Relaxed structures: InGaNAs

Biaxial strain was applied to InGaNAs in the (0001) plane. Positive strain is tensile. Indices refer to the conventional cell of the ordered crystal (R3m). The atoms and the rest of the lattice relaxed, so that the only stress is the imposed one.

InGaNAs (R3m), -1% biaxial strain in the (0001) plane, relaxed in PBE (VASP):
{"group": "R3m", "cell": {"a": 3.774, "c": 18.87}, "sites": [["As", "3a", 0, 0, 0.9966], ["Ga", "3a", 0, 0, 0.6097], ["In", "3a", 0, 0, 0.1381], ["N", "3a", 0, 0, 0.5057]]}

InGaNAs (R3m), -2% biaxial strain in the (0001) plane, relaxed in PBE (VASP):
{"group": "R3m", "cell": {"a": 3.736, "c": 18.982}, "sites": [["As", "3a", 0, 0, 0.9971], ["Ga", "3a", 0, 0, 0.6092], ["In", "3a", 0, 0, 0.1378], ["N", "3a", 0, 0, 0.5059]]}

InGaNAs (R3m), -3% biaxial strain in the (0001) plane, relaxed in PBE (VASP):
{"group": "R3m", "cell": {"a": 3.698, "c": 19.102}, "sites": [["As", "3a", 0, 0, 0.9976], ["Ga", "3a", 0, 0, 0.6087], ["In", "3a", 0, 0, 0.1375], ["N", "3a", 0, 0, 0.5062]]}

InGaNAs (R3m), -3% biaxial strain in the (0001) plane, other dimensions held, relaxed in PBE (VASP):
{"group": "R3m", "cell": {"a": 3.698, "c": 18.766}, "sites": [["As", "3a", 0, 0, 0.9975], ["Ga", "3a", 0, 0, 0.6093], ["In", "3a", 0, 0, 0.1376], ["N", "3a", 0, 0, 0.5056]]}
